Relaxed structures: Nb3Mo3Co7

A uniaxial stress strained Nb3Mo3Co7 along [0001]. Positive strain is tensile. The atoms and the rest of the lattice relaxed, so that the only stress is the imposed one.

Nb3Mo3Co7 (R3m), -2% uniaxial strain along [0001], relaxed in LDA (VASP):
{"group": "R3m", "cell": {"a": 4.736, "c": 24.71}, "sites": [["Co", "3a", 0, 0, 0.9998], ["Co", "9b", 0.0019, 0.5009, 0.5896], ["Co", "9b", 0.1667, 0.3334, 0.7436], ["Mo", "3a", 0, 0, 0.4519], ["Mo", "3a", 0, 0, 0.5481], ["Mo", "3a", 0, 0, 0.8341], ["Nb", "3a", 0, 0, 0.166], ["Nb", "3a", 0, 0, 0.3472], ["Nb", "3a", 0, 0, 0.6533]]}

Nb3Mo3Co7 (R3m), -1% uniaxial strain along [0001], relaxed in LDA (VASP):
{"group": "R3m", "cell": {"a": 4.723, "c": 24.962}, "sites": [["Co", "3a", 0, 0, 0.9998], ["Co", "9b", 0.0017, 0.5008, 0.5897], ["Co", "9b", 0.1667, 0.3334, 0.7435], ["Mo", "3a", 0, 0, 0.452], ["Mo", "3a", 0, 0, 0.548], ["Mo", "3a", 0, 0, 0.8343], ["Nb", "3a", 0, 0, 0.1658], ["Nb", "3a", 0, 0, 0.3476], ["Nb", "3a", 0, 0, 0.6528]]}

Nb3Mo3Co7 (R3m), +1% uniaxial strain along [0001], relaxed in LDA (VASP):
{"group": "R3m", "cell": {"a": 4.699, "c": 25.466}, "sites": [["Co", "3a", 0, 0, 0.0002], ["Co", "9b", 0.1668, 0.3335, 0.9234], ["Co", "9b", 0.1673, 0.3345, 0.7434], ["Mo", "3a", 0, 0, 0.1651], ["Mo", "3a", 0, 0, 0.4523], ["Mo", "3a", 0, 0, 0.5479], ["Nb", "3a", 0, 0, 0.3483], ["Nb", "3a", 0, 0, 0.6513], ["Nb", "3a", 0, 0, 0.8346]]}

Nb3Mo3Co7 (R3m), +2% uniaxial strain along [0001], relaxed in LDA (VASP):
{"group": "R3m", "cell": {"a": 4.687, "c": 25.718}, "sites": [["Co", "3a", 0, 0, 0.9999], ["Co", "9b", 0.0004, 0.5002, 0.4097], ["Co", "9b", 0.0009, 0.5004, 0.5901], ["Mo", "3a", 0, 0, 0.4522], ["Mo", "3a", 0, 0, 0.5476], ["Mo", "3a", 0, 0, 0.8353], ["Nb", "3a", 0, 0, 0.1652], ["Nb", "3a", 0, 0, 0.3493], ["Nb", "3a", 0, 0, 0.651]]}

Nb3Mo3Co7 (R3m), +2% uniaxial strain along [0001], other dimensions held, relaxed in LDA (VASP):
{"group": "R3m", "cell": {"a": 4.711, "c": 25.718}, "sites": [["Co", "3a", 0, 0, 0.0001], ["Co", "9b", 0.1668, 0.3336, 0.9235], ["Co", "9b", 0.1672, 0.3344, 0.7433], ["Mo", "3a", 0, 0, 0.1648], ["Mo", "3a", 0, 0, 0.4524], ["Mo", "3a", 0, 0, 0.5478], ["Nb", "3a", 0, 0, 0.3488], ["Nb", "3a", 0, 0, 0.6509], ["Nb", "3a", 0, 0, 0.8348]]}
